Relaxed structures: AlB2

In AlB2, every B atom was replaced by C, P or Ga. Each began in the structure of AlB2, and the atoms and the lattice relaxed within its symmetry.

AlP2 (P6/mmm), unstable to distortion according to a learned potential, relaxed in r2SCAN (our DFT code):
{"group": "P6/mmm", "cell": {"a": 4.053, "c": 3.286}, "sites": [["Al", "1a", 0, 0, 0], ["P", "2d", "1/3", "2/3", 0.5]]}

AlP2 (P6/mmm), unstable to distortion according to a learned potential, relaxed in SOGGA (VASP) (doubtful: it relaxed to a cell whose proportions differ from the given one's by over 8%):
{"group": "P6/mmm", "cell": {"a": 4.102, "c": 3.006}, "sites": [["Al", "1a", 0, 0, 0], ["P", "2d", "1/3", "2/3", 0.5]]}

AlP2 (P6/mmm), unstable to distortion according to a learned potential, relaxed in LDA (Quantum ESPRESSO):
{"group": "P6/mmm", "cell": {"a": 4.037, "c": 3.203}, "sites": [["Al", "1a", 0, 0, 0], ["P", "2d", "1/3", "2/3", 0.5]]}

AlP2 (P6/mmm), unstable to distortion according to a learned potential, relaxed in r2SCAN+D3(BJ) (VASP):
{"group": "P6/mmm", "cell": {"a": 4.019, "c": 3.225}, "sites": [["Al", "1a", 0, 0, 0], ["P", "2d", "1/3", "2/3", 0.5]]}

AlP2 (P6/mmm), unstable to distortion according to a learned potential, relaxed in HSE06 (our DFT code):
{"group": "P6/mmm", "cell": {"a": 4.058, "c": 3.231}, "sites": [["Al", "1a", 0, 0, 0], ["P", "2d", "1/3", "2/3", 0.5]]}

AlP2 (P6/mmm), unstable to distortion according to a learned potential, relaxed in HISS (our DFT code):
{"group": "P6/mmm", "cell": {"a": 4.03, "c": 3.224}, "sites": [["Al", "1a", 0, 0, 0], ["P", "2d", "1/3", "2/3", 0.5]]}

AlC2 (P6/mmm), held on the lattice of AlB2, relaxed in SOGGA (VASP):
{"group": "P6/mmm", "cell": {"a": 2.998, "c": 3.25}, "sites": [["Al", "1a", 0, 0, 0], ["C", "2d", "1/3", "2/3", 0.5]]}

AlC2 (P6/mmm), held on the lattice of AlB2, relaxed in LDA (Quantum ESPRESSO):
{"group": "P6/mmm", "cell": {"a": 2.979, "c": 3.233}, "sites": [["Al", "1a", 0, 0, 0], ["C", "2d", "1/3", "2/3", 0.5]]}

AlC2 (P6/mmm), held on the lattice of AlB2, relaxed in HSE06 (our DFT code):
{"group": "P6/mmm", "cell": {"a": 2.993, "c": 3.265}, "sites": [["Al", "1a", 0, 0, 0], ["C", "2d", "1/3", "2/3", 0.5]]}

AlC2 (P6/mmm), held on the lattice of AlB2, relaxed in HISS (our DFT code):
{"group": "P6/mmm", "cell": {"a": 2.978, "c": 3.248}, "sites": [["Al", "1a", 0, 0, 0], ["C", "2d", "1/3", "2/3", 0.5]]}
